Tetragonal RbCrSe2 from first principles

This crystal was derived from RbMnSe2 (I-4m2) by replacing Mn by Co, then replacing Co by Cr.

How was it computed?
PBEsol: plane-wave DFT, gave the structure
HSE06: hybrid DFT, relaxed for itself
SevenNet-0: machine-learned potential, relaxed for itself

Computing times, on virtual CPUs of a shared Intel Xeon server
Method | k-points | One run
PBEsol | 9×9×9 | 3.3 min on 1 CPU
r2SCAN | 9×9×9 | 3.9 min on 1 CPU
HSE06 | 7×7×7 | 2.5 min on 8 CPUs
SevenNet-0 | n/a | under 1 s on 1 CPU
PBEsol+DMFT (w2dynamics) | 10×10×10 | not given
One run is the wall time to compute the 4-atom cell from scratch, at fixed geometry with those k-points, plus any analysis of its bands, orbitals and charges, which differs between methods. DMFT's k-points and times are for primitive cells, which can have fewer atoms, and one run covers its bands and all the iterations of its loop.

HSE06 tends to make a metal's bands too wide and its moments too large, so a GGA is often nearer to measurement. The density of states is a broadened average over interpolated bands, and can be 20% or more from the value at the Fermi level itself. Bulk RbCrSe2 was computed with parallel spins. At its relaxed geometry under PBEsol, the lower of two antiparallel starts ends within 15 meV per magnetic atom, so the true order is left open.

Where are the atoms?
The crystal is tetragonal (I-4m2). Its primitive cell in extended XYZ format, in Å:
4
Lattice="-4.0249 0 0 0 4.0249 0 2.0124 -2.0124 -6.6571" pbc="T T T"
Cr 0 2.012 -3.329
Se -2.012 2.012 -2.071
Se 0 0 -4.586
Rb 0 0 0

What is known of its stability?
At 0 K, PBEsol finds no imaginary vibration at the zone centre.

What does the calculation predict?
Property | Method and value
Formation energy (eV/atom) | PBEsol gives −0.596, HSE06 gives −0.799, SevenNet-0 gives −0.717
Spin moment per atom (μB) | PBEsol gives 0.75, HSE06 gives 0.75
Volume per atom (Å³) | PBEsol gives 26.96, HSE06 gives 29.08, SevenNet-0 gives 29.50
Bulk modulus (GPa) | PBEsol gives 31, SevenNet-0 gives 21
Density of states at E_F (states/eV per atom) | PBEsol gives 0.49, HSE06 gives 0.24
Shear modulus (GPa) | PBEsol gives 15, SevenNet-0 gives 10

It has no band gap in PBEsol, and the states at the Fermi level are mainly Cr d and Se p. It has none in HSE06 either. Dynamical mean-field theory (PBEsol+DMFT in w2dynamics; U = 4.5 eV and J = 0.7 eV on Cr d; a static U of 3 eV on Se p) describes the paramagnet at 600 K. Such results depend on U and J, and some true Mott insulators stay metals. The paramagnet is a bad metal, in which d electrons of Cr scatter too strongly to form quasiparticles, so it has no mass enhancement. It has unscreened d moments of up to 3.0 μB.